Relaxed structures: CsTlCl3

A uniaxial stress strained CsTlCl3 along [111]. Positive strain is tensile. The atoms and the rest of the lattice relaxed, so that the only stress is the imposed one.

CsTlCl3 (Fm-3m), unstable to distortion according to a learned potential, relaxed in r2SCAN:
{"group": "Fm-3m", "cell": {"a": 11.173}, "sites": [["Cl", "24e", 0, 0, 0.2334], ["Cs", "8c", 0.25, 0.25, 0.25], ["Tl", "4a", 0, 0, 0], ["Tl", "4b", 0, 0, 0.5]]}

CsTlCl3 (Fm-3m), -2% uniaxial strain along [111], relaxed in r2SCAN:
{"group": "R-3m", "cell": {"a": 7.967, "c": 18.964}, "sites": [["Cl", "18h", 0.0244, 0.5122, 0.7458], ["Cs", "6c", 0, 0, 0.2488], ["Tl", "3a", 0, 0, 0], ["Tl", "3b", 0, 0, 0.5]]}

CsTlCl3 (Fm-3m), -2% uniaxial strain along [111], relaxed in PBE:
{"group": "R-3m", "cell": {"a": 8.087, "c": 19.247}, "sites": [["Cl", "18h", 0.0251, 0.5126, 0.7457], ["Cs", "6c", 0, 0, 0.2475], ["Tl", "3a", 0, 0, 0], ["Tl", "3b", 0, 0, 0.5]]}

CsTlCl3 (Fm-3m), -1% uniaxial strain along [111], relaxed in r2SCAN:
{"group": "R-3m", "cell": {"a": 7.934, "c": 19.158}, "sites": [["Cl", "18h", 0.0234, 0.5117, 0.7451], ["Cs", "6c", 0, 0, 0.2492], ["Tl", "3a", 0, 0, 0], ["Tl", "3b", 0, 0, 0.5]]}

CsTlCl3 (Fm-3m), -1% uniaxial strain along [111], relaxed in PBE:
{"group": "R-3m", "cell": {"a": 8.052, "c": 19.444}, "sites": [["Cl", "18h", 0.0239, 0.512, 0.7451], ["Cs", "6c", 0, 0, 0.2485], ["Tl", "3a", 0, 0, 0], ["Tl", "3b", 0, 0, 0.5]]}

CsTlCl3 (Fm-3m), +1% uniaxial strain along [111], relaxed in r2SCAN:
{"group": "R-3m", "cell": {"a": 7.867, "c": 19.545}, "sites": [["Cl", "18h", 0.0209, 0.5104, 0.7437], ["Cs", "6c", 0, 0, 0.2514], ["Tl", "3a", 0, 0, 0], ["Tl", "3b", 0, 0, 0.5]]}

CsTlCl3 (Fm-3m), +1% uniaxial strain along [111], relaxed in PBE:
{"group": "R-3m", "cell": {"a": 7.983, "c": 19.837}, "sites": [["Cl", "18h", 0.0212, 0.5106, 0.7435], ["Cs", "6c", 0, 0, 0.2519], ["Tl", "3a", 0, 0, 0], ["Tl", "3b", 0, 0, 0.5]]}

CsTlCl3 (Fm-3m), +2% uniaxial strain along [111], relaxed in r2SCAN:
{"group": "R-3m", "cell": {"a": 7.835, "c": 19.738}, "sites": [["Cl", "18h", 0.0195, 0.5097, 0.743], ["Cs", "6c", 0, 0, 0.2532], ["Tl", "3a", 0, 0, 0], ["Tl", "3b", 0, 0, 0.5]]}

CsTlCl3 (Fm-3m), +2% uniaxial strain along [111], relaxed in PBE:
{"group": "R-3m", "cell": {"a": 7.949, "c": 20.033}, "sites": [["Cl", "18h", 0.0195, 0.5097, 0.7426], ["Cs", "6c", 0, 0, 0.2551], ["Tl", "3a", 0, 0, 0], ["Tl", "3b", 0, 0, 0.5]]}

CsTlCl3 (Fm-3m), +2% uniaxial strain along [111], other dimensions held, relaxed in r2SCAN:
{"group": "R-3m", "cell": {"a": 7.9, "c": 19.738}, "sites": [["Cl", "18h", 0.0213, 0.5106, 0.743], ["Cs", "6c", 0, 0, 0.2528], ["Tl", "3a", 0, 0, 0], ["Tl", "3b", 0, 0, 0.5]]}

CsTlCl3 (Fm-3m), +2% uniaxial strain along [111], other dimensions held, relaxed in PBE:
{"group": "R-3m", "cell": {"a": 8.018, "c": 20.033}, "sites": [["Cl", "18h", 0.0214, 0.5107, 0.7427], ["Cs", "6c", 0, 0, 0.2544], ["Tl", "3a", 0, 0, 0], ["Tl", "3b", 0, 0, 0.5]]}
